Computed properties of CuInPCl (R3m)

The starting structure is that of CdTe (F-43m), with Te replaced by equal parts of P and Cl and Cd replaced by equal parts of Cu and In in one ordered arrangement.

Method
The geometry is from LDA (our DFT code, 420 eV cutoff) under symmetry constraints. Single-point runs followed with the hybrid HSE06 (our DFT code). Values from the machine-learned potential SevenNet-l3i5 follow a separate relaxation.

Computing times, on virtual CPUs of a shared Intel Xeon (Granite Rapids) server
Method | k-points | One run
LDA (our DFT code) | 8×8×8 | 41 s on 1 CPU
r2SCAN (GPAW) | 8×8×8 | not given
HSE06 (our DFT code) | 4×4×4 | 90 s on 1 CPU
SevenNet-l3i5 | n/a | under 1 s on 1 CPU
One run is the wall time to compute the 4-atom cell from scratch, at fixed geometry with those k-points, plus any analysis of its bands, orbitals and charges, which differs between methods.

A machine-learned potential finds that this structure, once disturbed, distorts and gains at least 21 meV per atom. The formation energy's elemental references include orthorhombic P.

Structure
data_CuInPCl
_symmetry_space_group_name_H-M 'R3m'
_symmetry_Int_Tables_number 160
_cell_length_a 4.016
_cell_length_b 4.016
_cell_length_c 19.032
_cell_angle_alpha 90
_cell_angle_beta 90
_cell_angle_gamma 120
loop_
_atom_site_label
_atom_site_fract_x
_atom_site_fract_y
_atom_site_fract_z
P1 0 0 0.6201
Cl1 0 0 0.1308
Cu1 0 0 0.5061
In1 0 0 0.9929

In has 1 Cl at 2.62 and 3 P at 2.44 Å; Cu has 3 Cl at 2.45 and 1 P at 2.17 Å.

Properties
Band gap (eV): LDA gives 0.51, HSE06 gives 1.80
Formation energy (eV/atom): LDA gives −0.321, SevenNet-l3i5 gives −0.277
Volume per atom (Å³): LDA gives 22.15, SevenNet-l3i5 gives 24.64
Harmonic-mean electron mass (m_e): LDA gives 0.111
Harmonic-mean hole mass (m_e): LDA gives 0.20
Highest TO phonon at Γ (cm⁻¹): LDA gives 362, SevenNet-l3i5 gives 359

In LDA the gap is direct; the valence edge is mainly P p and Cu d.

Stability
At 0 K, LDA finds a vibration that is very soft or unstable.